Relaxed structures: CaMg2LaAg4

One point defect at a time was put into CaMg2LaAg4: Ag-on-Ca antisite; Ag vacancy (14-fold site); Mg-on-La antisite. The perfect cell has 32 atoms. Its lattice was held, and the atoms relaxed.

CaMg2LaAg4 (R-3m), relaxed in r2SCAN:
{"group": "R-3m", "cell": {"a": 5.096, "c": 24.26}, "sites": [["Ag", "6c", 0, 0, 0.1244], ["Ag", "6c", 0, 0, 0.3707], ["Ca", "3a", 0, 0, 0], ["La", "3b", 0, 0, 0.5], ["Mg", "6c", 0, 0, 0.2508]]}

CaMg2LaAg4 (R-3m), relaxed in PBEsol:
{"group": "R-3m", "cell": {"a": 5.025, "c": 24.09}, "sites": [["Ag", "6c", 0, 0, 0.1241], ["Ag", "6c", 0, 0, 0.3715], ["Ca", "3a", 0, 0, 0], ["La", "3b", 0, 0, 0.5], ["Mg", "6c", 0, 0, 0.2506]]}

A neutral Ag-on-Ca antisite in CaMg2LaAg4 (R-3m), 32-atom cell, relaxed in r2SCAN:
32
Lattice="-5.0956 -2.942 8.0866 5.0956 -2.942 8.0866 0 5.8839 8.0866" pbc="T T T"
Ag 0.057 -0.044 2.954
Mg 0.124 -0.092 5.947
Ag 2.386 -1.387 7.027
Ag -3.035 -1.703 7.291
Ag -0.052 3.52 7.304
Ca -2.275 1.329 7.851
Ag 4.577 -2.594 8.318
Ag 0.21 -0.134 9.056
Mg 2.617 -1.512 9.984
Mg -2.526 -1.43 10.113
Mg -0.023 2.89 10.118
Ag -2.514 1.439 10.828
Ag 0.191 -2.835 11.084
Ag 2.534 1.242 11.092
La -5.02 0.038 12.226
La -0.082 0.036 12.209
La -2.545 4.318 12.22
Ag 2.545 -1.48 12.896
Ag -2.517 -1.7 13.129
Ag 0.21 3.013 13.126
Mg -0.053 -2.964 14.206
Mg -2.509 1.446 14.158
Mg 2.53 1.519 14.195
Ag 0.247 -0.156 15.306
Ca -2.56 -1.293 16.168
Ca -0.158 2.849 16.165
Ag -3.153 1.824 16.978
Ag 0.149 -2.84 17.096
Ag 2.576 1.338 17.09
Mg 0.211 -0.105 18.134
La -2.343 1.349 19.986
Ag 0.008 -0.003 21.744

A neutral Ag-on-Ca antisite in CaMg2LaAg4 (R-3m), 32-atom cell, relaxed in PBEsol:
32
Lattice="-5.0246 -2.901 8.03 5.0246 -2.901 8.03 0 5.8019 8.03" pbc="T T T"
Ag 0.039 -0.035 2.886
Mg 0.077 -0.071 5.905
Ag 2.329 -1.355 6.968
Ag -2.961 -1.678 7.215
Ag -0.04 3.459 7.235
Ca -2.259 1.323 7.82
Ag 4.534 -2.558 8.196
Ag 0.2 -0.133 9.006
Mg 2.598 -1.499 9.916
Mg -2.488 -1.416 10.047
Mg -0.014 2.846 10.054
Ag -2.483 1.418 10.773
Ag 0.183 -2.816 11.017
Ag 2.52 1.238 11.018
La -4.947 0.025 12.138
La -0.067 0.029 12.11
La -2.499 4.258 12.124
Ag 2.509 -1.465 12.829
Ag -2.476 -1.658 13.058
Ag 0.188 2.955 13.059
Mg -2.452 1.414 14.043
Mg -0.046 -2.93 14.107
Mg 2.502 1.495 14.093
Ag 0.228 -0.149 15.184
Ca -2.526 -1.278 16.062
Ca -0.149 2.806 16.066
Ag -3.096 1.794 16.866
Ag 0.137 -2.804 17.001
Ag 2.554 1.335 16.989
Mg 0.175 -0.085 18.038
La -2.34 1.345 19.869
Ag 0.022 -0.01 21.535

A neutral Ag vacancy (14-fold site) in CaMg2LaAg4 (R-3m), 32-atom cell, relaxed in r2SCAN:
{"group": "R3m", "cell": {"a": 10.191, "c": 24.26}, "sites": [["Ag", "3a", 0, 0, 0.1209], ["Ag", "3a", 0, 0, 0.6249], ["Ag", "3a", 0, 0, 0.8714], ["Ag", "9b", 0.0007, 0.5003, 0.3705], ["Ag", "9b", 0.0035, 0.5017, 0.6293], ["Ag", "9b", 0.1707, 0.3414, 0.4602], ["Ag", "9b", 0.172, 0.344, 0.2113], ["Ca", "3a", 0, 0, 0.9966], ["Ca", "9b", 0.0118, 0.5059, 0.0028], ["La", "3a", 0, 0, 0.4902], ["La", "9b", 0.1687, 0.3374, 0.8347], ["Mg", "3a", 0, 0, 0.2488], ["Mg", "3a", 0, 0, 0.7463], ["Mg", "9b", 0.0068, 0.5034, 0.251], ["Mg", "9b", 0.0168, 0.5084, 0.7503]]}

A neutral Ag vacancy (14-fold site) in CaMg2LaAg4 (R-3m), 32-atom cell, relaxed in PBEsol:
{"group": "R3m", "cell": {"a": 10.049, "c": 24.09}, "sites": [["Ag", "3a", 0, 0, 0.1215], ["Ag", "3a", 0, 0, 0.6247], ["Ag", "3a", 0, 0, 0.8726], ["Ag", "9b", 0.0019, 0.501, 0.3711], ["Ag", "9b", 0.0054, 0.5027, 0.628], ["Ag", "9b", 0.1706, 0.3412, 0.4599], ["Ag", "9b", 0.1715, 0.3431, 0.2115], ["Ca", "3a", 0, 0, 0.9977], ["Ca", "9b", 0.0135, 0.5067, 0.0027], ["La", "3a", 0, 0, 0.4911], ["La", "9b", 0.1686, 0.3372, 0.8343], ["Mg", "3a", 0, 0, 0.2479], ["Mg", "3a", 0, 0, 0.7467], ["Mg", "9b", 0.0057, 0.5028, 0.2508], ["Mg", "9b", 0.0149, 0.5074, 0.7505]]}

A neutral Mg-on-La antisite in CaMg2LaAg4 (R-3m), 32-atom cell, relaxed in r2SCAN:
{"group": "R-3m", "cell": {"a": 10.191, "c": 24.26}, "sites": [["Ag", "6c", 0, 0, 0.1179], ["Ag", "6c", 0, 0, 0.3763], ["Ag", "18h", 0.003, 0.5015, 0.1293], ["Ag", "18h", 0.0349, 0.5175, 0.6286], ["Ca", "3b", 0, 0, 0.5], ["Ca", "9d", 0, 0.5, 0.5], ["La", "9e", 0, 0.5, 0], ["Mg", "3a", 0, 0, 0], ["Mg", "6c", 0, 0, 0.2464], ["Mg", "18h", 0.0022, 0.5011, 0.7507]]}

A neutral Mg-on-La antisite in CaMg2LaAg4 (R-3m), 32-atom cell, relaxed in PBEsol:
{"group": "R-3m", "cell": {"a": 10.049, "c": 24.09}, "sites": [["Ag", "6c", 0, 0, 0.1177], ["Ag", "6c", 0, 0, 0.3766], ["Ag", "18h", 0.0031, 0.5016, 0.1285], ["Ag", "18h", 0.0323, 0.5162, 0.6283], ["Ca", "3b", 0, 0, 0.5], ["Ca", "9d", 0, 0.5, 0.5], ["La", "9e", 0, 0.5, 0], ["Mg", "3a", 0, 0, 0], ["Mg", "6c", 0, 0, 0.2473], ["Mg", "18h", 0.0005, 0.5002, 0.7508]]}
